Zr4TaNb4V3N4 (I4mm)

Zr4TaNb4V3N4 was derived from ZrTa2N (P4/nmm) by making a 1 + 1 superlattice of Ta and Nb (100) planes (on the ordered crystal's own axes), then replacing 75% of the Ta by V in an ordered pattern.

How was it computed?
Structure relaxed by r2SCAN in the program VASP. Relaxed separately: PBEsol (Quantum ESPRESSO) and the machine-learned potential SevenNet-l3i5.

Computing times, on virtual CPUs of a shared Intel Xeon server
Method | k-points | One run
r2SCAN (VASP) | 7×7×7 | not given
PBEsol (Quantum ESPRESSO) | 7×7×7 | 3.9 min on 16 CPUs
SevenNet-l3i5 | n/a | 1 s on 1 CPU
One run is the wall time to compute the 16-atom cell from scratch, at fixed geometry with those k-points, plus any analysis of its bands, orbitals and charges, which differs between methods.

The density of states is a broadened average over interpolated bands, and can be 20% or more from the value at the Fermi level itself.

Where are the atoms?
The crystal is tetragonal (I4mm). Its primitive cell in POSCAR format:
Zr4TaNb4V3N4
1.0
3.2776 0 -3.2776
3.2776 0 3.2776
-3.2776 -10.8151 0
N Zr Nb V Ta
4 4 4 3 1
Direct
0.7015 0.2015 0.903
0.2015 0.7015 0.903
0.8045 0.8045 0.109
0.3041 0.3041 0.1082
0.3046 0.8046 0.1093
0.8046 0.3046 0.1093
0.2014 0.2014 0.9027
0.7005 0.7005 0.901
0.4578 0.9578 0.4155
0.9578 0.4578 0.4155
0.6022 0.1022 0.7045
0.1022 0.6022 0.7045
0.0323 0.0323 0.5645
0.896 0.896 0.2921
0.3945 0.3945 0.289
0.5344 0.5344 0.5689

What is known of its stability?
At 0 K, SevenNet-l3i5 finds no imaginary vibration in a supercell of 64 atoms.

What does the calculation predict?
Formation energy (eV/atom): r2SCAN gives −0.965, PBEsol gives −0.950, SevenNet-l3i5 gives −0.776
Volume per atom (Å³): r2SCAN gives 14.52, PBEsol gives 14.14, SevenNet-l3i5 gives 14.80
Bulk modulus (GPa): SevenNet-l3i5 gives 184
Density of states within 0.4 eV of E_F (states/eV per atom): r2SCAN gives 0.76, PBEsol gives 0.79

It has no band gap in r2SCAN, and the states at the Fermi level are mainly V d and Nb d.